Crystal record: Sc4SiGeS2 (I-4m2)

This crystal was derived from Y4SiGeS2 (I-4m2) by replacing Y by Sc.

How was it computed?
Structure relaxed by r2SCAN in our DFT code. Relaxed separately: the hybrid HSE06 (our DFT code) and PBEsol (our DFT code).

Computing times, on virtual CPUs of a shared AMD EPYC server
Method | k-points | One run
r2SCAN (our DFT code) | 9×9×9 | 98 s on 1 CPU
PBEsol (our DFT code) | 9×9×9 | 67 s on 1 CPU
SCAN+rVV10 (VASP) | 9×9×9 | not given
r2SCAN+SOC (our DFT code) | 9×9×9 | 2 min on 2 CPUs
HSEsol (our DFT code) | 7×7×7 | 72 s on 6 CPUs
HSE06 (our DFT code) | 7×7×7 | 73 s on 6 CPUs
One run is the wall time to compute the 8-atom cell from scratch, at fixed geometry with those k-points, plus any analysis of its bands, orbitals and charges, which differs between methods.

The formation energy's elemental references include the S8 molecule. The resistivity is only the part that phonons cause in a perfect, ordered crystal, by the Boltzmann equation with harmonic phonons and no thermal expansion. In tests, half of 74 compounds measured 1.1 to 2 times r2SCAN's value, or 1.2 to 2.1 times PBEsol's, in part from their defects. A quarter measured more, carbides often several times as much, and a few about a third less than was computed. The mean over directions is the inverse of the mean conductivity, and is near a polycrystal's value. HSE06 tends to make a metal's bands too wide and its moments too large, so a GGA is often nearer to measurement.

Where are the atoms?
The crystal is tetragonal (I-4m2). Its primitive cell in fractional coordinates:
a, b, c = 6.568, 6.568, 6.568 Å; α, β, γ = 131.78°, 131.78°, 70.58°
Si 0.25 0.75 0.5
S 0.5 0.5 0
S 0.75 0.25 0.5
Ge 0 0 0
Sc 0.2518 0.2518 0
Sc 0.7482 0.7482 0
Sc 0.5005 0.0005 0.5
Sc 0.9995 0.4995 0.5

What does the calculation predict?
Method | Formation energy (eV/atom) | Volume per atom (Å³) | Resistivity from phonons at 300 K (mean over directions), in μΩ cm | Bulk modulus (GPa)
r2SCAN | −1.519 | 19.30 | 24.7 | n/a
HSE06 | −1.478 | 19.22 | n/a | n/a
PBEsol | −1.408 | 18.52 | 23.3 | 93

It has no band gap in r2SCAN, and the states at the Fermi level are mainly Sc d. It has none in HSEsol or HSE06 either.

What is known of its stability?
At 0 K, r2SCAN finds no imaginary vibration in a supercell of 64 atoms.